Relaxed structures: In4NPSbAs

In In4NPSbAs, every In atom was replaced by Al or Ga. Each began in the structure of In4NPSbAs, and the atoms and the lattice relaxed within its symmetry.

In4NPSbAs (I-4), relaxed in LDA (Quantum ESPRESSO):
{"group": "I-4", "cell": {"a": 5.832, "c": 11.288}, "sites": [["As", "2d", 0, 0.5, 0.75], ["In", "8g", 0.2001, 0.2118, 0.3814], ["N", "2b", 0, 0, 0.5], ["P", "2c", 0, 0.5, 0.25], ["Sb", "2a", 0, 0, 0]]}

Al4NPSbAs (I-4), relaxed in PBEsol (our DFT code):
{"group": "I-4", "cell": {"a": 5.454, "c": 10.429}, "sites": [["Al", "8g", 0.1902, 0.2031, 0.3839], ["As", "2d", 0, 0.5, 0.75], ["N", "2b", 0, 0, 0.5], ["P", "2c", 0, 0.5, 0.25], ["Sb", "2a", 0, 0, 0]]}

Al4NPSbAs (I-4), relaxed in HSE06 (VASP):
{"group": "I-4", "cell": {"a": 5.448, "c": 10.456}, "sites": [["Al", "8g", 0.1908, 0.2033, 0.384], ["As", "2d", 0, 0.5, 0.75], ["N", "2b", 0, 0, 0.5], ["P", "2c", 0, 0.5, 0.25], ["Sb", "2a", 0, 0, 0]]}

Ga4NPSbAs (I-4), relaxed in PBEsol (our DFT code):
{"group": "I-4", "cell": {"a": 5.458, "c": 10.548}, "sites": [["As", "2d", 0, 0.5, 0.75], ["Ga", "8g", 0.1947, 0.2077, 0.3819], ["N", "2b", 0, 0, 0.5], ["P", "2c", 0, 0.5, 0.25], ["Sb", "2a", 0, 0, 0]]}

Ga4NPSbAs (I-4), relaxed in LDA (Quantum ESPRESSO):
{"group": "I-4", "cell": {"a": 5.407, "c": 10.46}, "sites": [["As", "2d", 0, 0.5, 0.75], ["Ga", "8g", 0.1946, 0.2078, 0.3819], ["N", "2b", 0, 0, 0.5], ["P", "2c", 0, 0.5, 0.25], ["Sb", "2a", 0, 0, 0]]}

Ga4NPSbAs (I-4), relaxed in HSE06 (VASP):
{"group": "I-4", "cell": {"a": 5.469, "c": 10.597}, "sites": [["As", "2d", 0, 0.5, 0.75], ["Ga", "8g", 0.1955, 0.208, 0.3822], ["N", "2b", 0, 0, 0.5], ["P", "2c", 0, 0.5, 0.25], ["Sb", "2a", 0, 0, 0]]}

Ga4NPSbAs (I-4), relaxed in M06-SX (VASP):
{"group": "I-4", "cell": {"a": 5.452, "c": 10.53}, "sites": [["As", "2d", 0, 0.5, 0.75], ["Ga", "8g", 0.1944, 0.2069, 0.3821], ["N", "2b", 0, 0, 0.5], ["P", "2c", 0, 0.5, 0.25], ["Sb", "2a", 0, 0, 0]]}
